GeScGaSe4 (I-4m2)

This crystal was built from GeBiSbTe4 (I-4m2; itself made from GeSb2Te4 by substitution) by replacing Te by Se, then replacing Sb by Ga, then replacing Bi by Sc.

How was it computed?
The geometry is from PBE (420 eV cutoff) under symmetry constraints. Values from the machine-learned potential PET-OMat-S follow a separate relaxation.

Computing times, on virtual CPUs of a shared Intel Xeon (Granite Rapids) server
Method | k-points | One run
PBE | 9×9×9 | 2.5 min on 1 CPU
r2SCAN | 9×9×9 | 3.3 min on 1 CPU
PET-OMat-S | n/a | under 1 s on 1 CPU
One run is the wall time to compute the 7-atom cell from scratch, at fixed geometry with those k-points, plus any analysis of its bands, orbitals and charges, which differs between methods.

A machine-learned potential finds that this structure, once disturbed, distorts and gains at least 48 meV per atom. The density of states is a broadened average over interpolated bands, and can be 20% or more from the value at the Fermi level itself.

Where are the atoms?
The crystal is tetragonal (I-4m2). Its primitive cell in extended XYZ format, in Å:
7
Lattice="-2.7292 2.7292 5.4465 2.7292 -2.7292 5.4465 2.7292 2.7292 -5.4465" pbc="T T T"
Ge 0 0 0
Ga 0 0 5.447
Se 2.729 0 5.417
Se 0 0 2.773
Se 2.729 0 0.03
Se 0 0 8.12
Sc 2.729 0 2.723

What does the calculation predict?
Property | PBE | PET-OMat-S
Formation energy (eV/atom) | −0.700 | −0.692
Volume per atom (Å³) | 23.18 | 23.27
Density of states at E_F (states/eV per atom) | 0.30 | n/a

It has no band gap in PBE, and the states at the Fermi level are mainly Se p.

What is known of its stability?
At 0 K, PET-OMat-S finds it unstable, with imaginary vibration at the zone centre (down to 62i cm⁻¹).